Relaxed structures: PuO2

In PuO2, one O atom in 16 was replaced by N or Cl. All runs used one cell of 24 atoms, in which the atoms and the lattice relaxed.

PuO2 (Fm-3m), spin-polarized, relaxed in HSE06 (our DFT code) (doubtful: the cells may be in different spin or electronic states, so their differences needn't come from the stated change):
{"group": "Fm-3m", "cell": {"a": 5.35}, "sites": [["O", "8c", 0.25, 0.25, 0.25], ["Pu", "4a", 0, 0, 0]]}

N substituting for O in PuO2 (Fm-3m), 1 in 16, spin-polarized, relaxed in PBEsol (our DFT code):
{"group": "F-43m", "cell": {"a": 10.606}, "sites": [["N", "4a", 0, 0, 0], ["O", "4b", 0, 0, 0.5], ["O", "4c", 0.25, 0.25, 0.25], ["O", "4d", 0.25, 0.25, 0.75], ["O", "24f", 0, 0, 0.2513], ["O", "24g", 0.0012, 0.25, 0.75], ["Pu", "16e", 0.1233, 0.1233, 0.1233], ["Pu", "16e", 0.1251, 0.1251, 0.6251]]}

N substituting for O in PuO2 (Fm-3m), 1 in 16, spin-polarized, relaxed in HSE06 (our DFT code) (doubtful: the cells may be in different spin or electronic states, so their differences needn't come from the stated change):
{"group": "F-43m", "cell": {"a": 10.74}, "sites": [["N", "4a", 0, 0, 0], ["O", "4b", 0, 0, 0.5], ["O", "4c", 0.25, 0.25, 0.25], ["O", "4d", 0.25, 0.25, 0.75], ["O", "24f", 0, 0, 0.2504], ["O", "24g", 0.0001, 0.25, 0.75], ["Pu", "16e", 0.1238, 0.1238, 0.1238], ["Pu", "16e", 0.1251, 0.1251, 0.6251]]}

Cl substituting for O in PuO2 (Fm-3m), 1 in 16, spin-polarized, relaxed in PBEsol (our DFT code):
{"group": "F-43m", "cell": {"a": 10.808}, "sites": [["Cl", "4a", 0, 0, 0], ["O", "4b", 0, 0, 0.5], ["O", "4c", 0.25, 0.25, 0.25], ["O", "4d", 0.25, 0.25, 0.75], ["O", "24f", 0, 0, 0.2525], ["O", "24g", 0.0037, 0.25, 0.25], ["Pu", "16e", 0.124, 0.124, 0.624], ["Pu", "16e", 0.1329, 0.1329, 0.1329]]}

Cl substituting for O in PuO2 (Fm-3m), 1 in 16, spin-polarized, relaxed in r2SCAN (VASP):
{"group": "F-43m", "cell": {"a": 10.943}, "sites": [["Cl", "4a", 0, 0, 0], ["O", "4b", 0, 0, 0.5], ["O", "4c", 0.25, 0.25, 0.25], ["O", "4d", 0.25, 0.25, 0.75], ["O", "24f", 0, 0, 0.2523], ["O", "24g", 0.004, 0.25, 0.25], ["Pu", "16e", 0.1242, 0.1242, 0.6242], ["Pu", "16e", 0.1329, 0.1329, 0.1329]]}

Cl substituting for O in PuO2 (Fm-3m), 1 in 16, spin-polarized, relaxed in HSE06 (our DFT code) (doubtful: the cells may be in different spin or electronic states, so their differences needn't come from the stated change):
{"group": "F-43m", "cell": {"a": 10.928}, "sites": [["Cl", "4a", 0, 0, 0], ["O", "4b", 0, 0, 0.5], ["O", "4c", 0.25, 0.25, 0.25], ["O", "4d", 0.25, 0.25, 0.75], ["O", "24f", 0, 0, 0.2536], ["O", "24g", 0.003, 0.25, 0.25], ["Pu", "16e", 0.1241, 0.1241, 0.6241], ["Pu", "16e", 0.133, 0.133, 0.133]]}
